Relaxed structures: HfCo

In HfCo, every Co atom was replaced by Ru or Pt. Each began in the structure of HfCo, and the atoms and the lattice relaxed within its symmetry.

HfCo (Pm-3m), spin-polarized, not the ground state, relaxed in LDA (GPAW):
{"group": "Pm-3m", "cell": {"a": 3.08}, "sites": [["Co", "1b", 0.5, 0.5, 0.5], ["Hf", "1a", 0, 0, 0]]}

HfRu (Pm-3m), relaxed in PBE (SIESTA):
{"group": "Pm-3m", "cell": {"a": 3.251}, "sites": [["Hf", "1a", 0, 0, 0], ["Ru", "1b", 0.5, 0.5, 0.5]]}

HfPt (Pm-3m), unstable to distortion according to a learned potential, relaxed in PBEsol (VASP):
{"group": "Pm-3m", "cell": {"a": 3.287}, "sites": [["Hf", "1a", 0, 0, 0], ["Pt", "1b", 0.5, 0.5, 0.5]]}

HfPt (Pm-3m), unstable to distortion according to a learned potential, relaxed in LDA (GPAW):
{"group": "Pm-3m", "cell": {"a": 3.266}, "sites": [["Hf", "1a", 0, 0, 0], ["Pt", "1b", 0.5, 0.5, 0.5]]}

HfPt (Pm-3m), unstable to distortion according to a learned potential, relaxed in r2SCAN (VASP):
{"group": "Pm-3m", "cell": {"a": 3.308}, "sites": [["Hf", "1a", 0, 0, 0], ["Pt", "1b", 0.5, 0.5, 0.5]]}

HfRu (Pm-3m), held on the lattice of HfCo, relaxed in PBEsol (VASP):
{"group": "Pm-3m", "cell": {"a": 3.105}, "sites": [["Hf", "1a", 0, 0, 0], ["Ru", "1b", 0.5, 0.5, 0.5]]}

HfRu (Pm-3m), held on the lattice of HfCo, relaxed in r2SCAN (VASP):
{"group": "Pm-3m", "cell": {"a": 3.162}, "sites": [["Hf", "1a", 0, 0, 0], ["Ru", "1b", 0.5, 0.5, 0.5]]}

HfRu (Pm-3m), held on the lattice of HfCo, relaxed in PBE (SIESTA):
{"group": "Pm-3m", "cell": {"a": 3.163}, "sites": [["Hf", "1a", 0, 0, 0], ["Ru", "1b", 0.5, 0.5, 0.5]]}
